Relaxed structures: LaGa2Al2

In LaGa2Al2, a fraction x of the Ga atoms was replaced by In. Every composition used one cell of 10 atoms with 4 of these sites, and the atoms and the lattice relaxed.

LaGa2Al2 (Fmmm), relaxed in PBEsol (our DFT code):
{"group": "Fmmm", "cell": {"a": 5.975, "b": 5.979, "c": 11.106}, "sites": [["Al", "8f", 0.25, 0.25, 0.25], ["Ga", "8i", 0, 0, 0.3874], ["La", "4a", 0, 0, 0]]}

LaGa2Al2 (Fmmm), relaxed in rev-vdW-DF2 (VASP):
{"group": "Fmmm", "cell": {"a": 6.018, "b": 6.025, "c": 11.183}, "sites": [["Al", "8f", 0.25, 0.25, 0.25], ["Ga", "8i", 0, 0, 0.3868], ["La", "4a", 0, 0, 0]]}

LaGa2Al2 (Fmmm), relaxed in BEEF-vdW (VASP):
{"group": "Fmmm", "cell": {"a": 6.052, "b": 6.061, "c": 11.277}, "sites": [["Al", "8f", 0.25, 0.25, 0.25], ["Ga", "8i", 0, 0, 0.3864], ["La", "4a", 0, 0, 0]]}

LaGa2Al2 (Fmmm), relaxed in r2SCAN (our DFT code):
{"group": "Fmmm", "cell": {"a": 6.038, "b": 6.044, "c": 11.116}, "sites": [["Al", "8f", 0.25, 0.25, 0.25], ["Ga", "8i", 0, 0, 0.3857], ["La", "4a", 0, 0, 0]]}

LaGa2Al2 (Fmmm), relaxed in HSE06 (our DFT code):
{"group": "Fmmm", "cell": {"a": 6.044, "b": 6.05, "c": 11.151}, "sites": [["Al", "8f", 0.25, 0.25, 0.25], ["Ga", "8i", 0, 0, 0.3864], ["La", "4a", 0, 0, 0]]}

LaGa2Al2 (Fmmm), relaxed in HSE12s (our DFT code):
{"group": "Fmmm", "cell": {"a": 6.054, "b": 6.06, "c": 11.151}, "sites": [["Al", "8f", 0.25, 0.25, 0.25], ["Ga", "8i", 0, 0, 0.3863], ["La", "4a", 0, 0, 0]]}

LaGa2Al2 (Fmmm), relaxed in LDA (CP2K):
{"group": "Fmmm", "cell": {"a": 5.924, "b": 5.928, "c": 11.002}, "sites": [["Al", "8f", 0.25, 0.25, 0.25], ["Ga", "8i", 0, 0, 0.3869], ["La", "4a", 0, 0, 0]]}

La2InGa3Al4 (Amm2), relaxed in HSE06 (our DFT code):
{"group": "Amm2", "cell": {"a": 6.181, "b": 6.161, "c": 11.228}, "sites": [["Al", "8f", 0.2644, 0.2368, 0.7469], ["Ga", "2a", 0, 0, 0.6188], ["Ga", "2b", 0.5, 0, 0.1154], ["Ga", "2b", 0.5, 0, 0.8913], ["In", "2a", 0, 0, 0.3811], ["La", "2a", 0, 0, 0.0054], ["La", "2b", 0.5, 0, 0.5004]]}

La2InGa3Al4 (Amm2), relaxed in LDA (CP2K):
{"group": "Amm2", "cell": {"a": 6.052, "b": 6.038, "c": 11.095}, "sites": [["Al", "8f", 0.264, 0.2382, 0.2532], ["Ga", "2a", 0, 0, 0.3808], ["Ga", "2b", 0.5, 0, 0.1087], ["Ga", "2b", 0.5, 0, 0.886], ["In", "2a", 0, 0, 0.6174], ["La", "2a", 0, 0, 0.9953], ["La", "2b", 0.5, 0, 0.4991]]}

LaInGaAl2 (Cmcm), relaxed in rev-vdW-DF2 (VASP):
{"group": "Cmcm", "cell": {"a": 6.301, "b": 11.366, "c": 6.22}, "sites": [["Al", "8e", 0.2232, 0.5, 0], ["Ga", "4c", 0, 0.3629, 0.25], ["In", "4c", 0, 0.1296, 0.25], ["La", "4c", 0, 0.248, 0.75]]}

LaInGaAl2 (Cmcm), relaxed in BEEF-vdW (VASP):
{"group": "Cmcm", "cell": {"a": 6.386, "b": 11.409, "c": 6.267}, "sites": [["Al", "8e", 0.2183, 0.5, 0], ["Ga", "4c", 0, 0.3609, 0.25], ["In", "4c", 0, 0.1258, 0.25], ["La", "4c", 0, 0.2467, 0.75]]}

LaInGaAl2 (Cmcm), relaxed in r2SCAN (our DFT code):
{"group": "Cmcm", "cell": {"a": 6.339, "b": 11.286, "c": 6.242}, "sites": [["Al", "8e", 0.2204, 0.5, 0], ["Ga", "4c", 0, 0.3631, 0.25], ["In", "4c", 0, 0.1276, 0.25], ["La", "4c", 0, 0.2474, 0.75]]}

LaInGaAl2 (Cmcm), relaxed in HSE06 (our DFT code):
{"group": "Cmcm", "cell": {"a": 6.321, "b": 11.339, "c": 6.244}, "sites": [["Al", "8e", 0.2228, 0.5, 0], ["Ga", "4c", 0, 0.3628, 0.25], ["In", "4c", 0, 0.1288, 0.25], ["La", "4c", 0, 0.2479, 0.75]]}

LaInGaAl2 (Cmcm), relaxed in HSE12s (our DFT code):
{"group": "Cmcm", "cell": {"a": 6.328, "b": 11.347, "c": 6.251}, "sites": [["Al", "8e", 0.2225, 0.5, 0], ["Ga", "4c", 0, 0.3626, 0.25], ["In", "4c", 0, 0.1285, 0.25], ["La", "4c", 0, 0.2479, 0.75]]}

LaInGaAl2 (Cmcm), relaxed in LDA (CP2K):
{"group": "Cmcm", "cell": {"a": 6.193, "b": 11.189, "c": 6.129}, "sites": [["Al", "8e", 0.2245, 0.5, 0], ["Ga", "4c", 0, 0.3634, 0.25], ["In", "4c", 0, 0.1304, 0.25], ["La", "4c", 0, 0.2479, 0.75]]}

La2In3GaAl4 (Amm2), relaxed in r2SCAN (our DFT code):
{"group": "Amm2", "cell": {"a": 6.392, "b": 6.391, "c": 11.431}, "sites": [["Al", "8f", 0.2302, 0.2243, 0.254], ["Ga", "2a", 0, 0, 0.392], ["In", "2a", 0, 0, 0.6211], ["In", "2b", 0.5, 0, 0.1134], ["In", "2b", 0.5, 0, 0.8673], ["La", "2a", 0, 0, 0.9949], ["La", "2b", 0.5, 0, 0.4953]]}

La2In3GaAl4 (Amm2), relaxed in HSE06 (our DFT code):
{"group": "Amm2", "cell": {"a": 6.365, "b": 6.368, "c": 11.519}, "sites": [["Al", "8f", 0.2325, 0.2273, 0.7461], ["Ga", "2a", 0, 0, 0.6087], ["In", "2a", 0, 0, 0.3808], ["In", "2b", 0.5, 0, 0.1303], ["In", "2b", 0.5, 0, 0.8871], ["La", "2a", 0, 0, 0.0041], ["La", "2b", 0.5, 0, 0.5044]]}

La2In3GaAl4 (Amm2), relaxed in LDA (CP2K):
{"group": "Amm2", "cell": {"a": 6.23, "b": 6.235, "c": 11.411}, "sites": [["Al", "8f", 0.2332, 0.2299, 0.746], ["Ga", "2a", 0, 0, 0.6096], ["In", "2a", 0, 0, 0.3833], ["In", "2b", 0.5, 0, 0.1283], ["In", "2b", 0.5, 0, 0.8869], ["La", "2a", 0, 0, 0.0035], ["La", "2b", 0.5, 0, 0.5044]]}

LaIn2Al2 (I4/mmm), relaxed in PBEsol (our DFT code):
{"group": "I4/mmm", "cell": {"a": 4.479, "c": 11.8}, "sites": [["Al", "4d", 0, 0.5, 0.25], ["In", "4e", 0, 0, 0.3837], ["La", "2a", 0, 0, 0]]}

LaIn2Al2 (started in I4/mmm), relaxed in HSE06 (our DFT code):
{"group": "Fmmm", "cell": {"a": 6.407, "b": 6.415, "c": 11.83}, "sites": [["Al", "8f", 0.25, 0.25, 0.25], ["In", "8i", 0, 0, 0.3828], ["La", "4a", 0, 0, 0]]}

LaIn2Al2 (started in I4/mmm), relaxed in HSE12s (our DFT code):
{"group": "Fmmm", "cell": {"a": 6.415, "b": 6.423, "c": 11.834}, "sites": [["Al", "8f", 0.25, 0.25, 0.25], ["In", "8i", 0, 0, 0.3827], ["La", "4a", 0, 0, 0]]}

LaIn2Al2 (started in I4/mmm), relaxed in LDA (CP2K):
{"group": "Fmmm", "cell": {"a": 6.282, "b": 6.288, "c": 11.696}, "sites": [["Al", "8f", 0.25, 0.25, 0.25], ["In", "8i", 0, 0, 0.3834], ["La", "4a", 0, 0, 0]]}
